Relaxed structures: Sr2TiRuO6

Biaxial strain was applied to Sr2TiRuO6 in the (001) plane. Positive strain is tensile. The atoms and the rest of the lattice relaxed, so that the only stress is the imposed one.

Sr2TiRuO6 (I4/m), -1.6% biaxial strain in the (001) plane, spin-polarized, relaxed in PBEsol (Quantum ESPRESSO) (doubtful):
{"group": "I4/m", "cell": {"a": 5.414, "c": 7.884}, "sites": [["O", "4e", 0, 0, 0.2494], ["O", "8h", 0.2226, 0.2743, 0], ["Ru", "2b", 0, 0, 0.5], ["Sr", "4d", 0, 0.5, 0.25], ["Ti", "2a", 0, 0, 0]]}

Sr2TiRuO6 (I4/m), -0.8% biaxial strain in the (001) plane, spin-polarized, relaxed in PBEsol (Quantum ESPRESSO) (doubtful):
{"group": "I4/m", "cell": {"a": 5.458, "c": 7.834}, "sites": [["O", "4e", 0, 0, 0.2491], ["O", "8h", 0.2296, 0.2676, 0], ["Ru", "2b", 0, 0, 0.5], ["Sr", "4d", 0, 0.5, 0.25], ["Ti", "2a", 0, 0, 0]]}

Sr2TiRuO6 (I4/m), +0.8% biaxial strain in the (001) plane, spin-polarized, relaxed in PBEsol (Quantum ESPRESSO) (doubtful):
{"group": "I4/m", "cell": {"a": 5.546, "c": 7.75}, "sites": [["O", "4e", 0, 0, 0.2486], ["O", "8h", 0.2478, 0.2503, 0], ["Ru", "2b", 0, 0, 0.5], ["Sr", "4d", 0, 0.5, 0.25], ["Ti", "2a", 0, 0, 0]]}

Sr2TiRuO6 (I4/m), +1.6% biaxial strain in the (001) plane, spin-polarized, relaxed in PBEsol (Quantum ESPRESSO) (doubtful):
{"group": "I4/m", "cell": {"a": 5.59, "c": 7.716}, "sites": [["O", "4e", 0, 0, 0.2483], ["O", "8h", 0.2487, 0.2499, 0], ["Ru", "2b", 0, 0, 0.5], ["Sr", "4d", 0, 0.5, 0.25], ["Ti", "2a", 0, 0, 0]]}

Sr2TiRuO6 (I4/m), +1.6% biaxial strain in the (001) plane, other dimensions held, spin-polarized, relaxed in PBEsol (Quantum ESPRESSO) (doubtful):
{"group": "I4/m", "cell": {"a": 5.59, "c": 7.788}, "sites": [["O", "4e", 0, 0, 0.2486], ["O", "8h", 0.2486, 0.2497, 0], ["Ru", "2b", 0, 0, 0.5], ["Sr", "4d", 0, 0.5, 0.25], ["Ti", "2a", 0, 0, 0]]}
